Computed properties of AgCuAl3 (Cm)

The starting structure is that of Al (Fm-3m), with 1/5 of the Al replaced by Ag and 1/5 of the Al replaced by Cu in one ordered arrangement.

How was it computed?
Structure relaxed by r2SCAN in the program VASP. Relaxed separately: LDA (VASP) and the machine-learned potential PET-OMAD-S.

Computing times, on virtual CPUs of a shared server
Method | k-points | One run
r2SCAN (VASP) | 13×13×13 | not given
r2SCAN (GPAW) | 13×13×13 | 19 min on 8 CPUs
LDA (VASP) | 13×13×13 | not given
SCAN (VASP) | 13×13×13 | not given
PET-OMAD-S | n/a | under 1 s on 1 CPU
One run is the wall time to compute the 5-atom cell from scratch, at fixed geometry with those k-points, plus any analysis of its bands, orbitals and charges, which differs between methods.

The density of states is a broadened average over interpolated bands, and can be 20% or more from the value at the Fermi level itself. The k-mesh alone can make changes of about 3% in the density of states, so its trend here is hardly resolved.

Where are the atoms?
Monoclinic, Cm (No. 8), with a = 8.805 Å, b = 2.882 Å, c = 6.910 Å, β = 120.0°
Al 2a (0.989, 0, 0.995), 2a (0.414, 0, 0.621), 2a (0.606, 0, 0.410)
Cu 2a (0.196, 0, 0.779)
Ag 2a (0.796, 0, 0.196)

What does the calculation predict?
Property | Method and value
Formation energy (eV/atom) | r2SCAN gives −0.028, LDA gives −0.065, PET-OMAD-S gives −0.067
Volume per atom (Å³) | r2SCAN gives 15.19, LDA gives 14.76, PET-OMAD-S gives 15.02
Bulk modulus (GPa) | PET-OMAD-S gives 99
Density of states at E_F (states/eV per atom) | r2SCAN gives 0.29, LDA gives 0.30

It has no band gap in r2SCAN.

What is known of its stability?
At 0 K, PET-OMAD-S finds no imaginary vibration in a supercell of 80 atoms.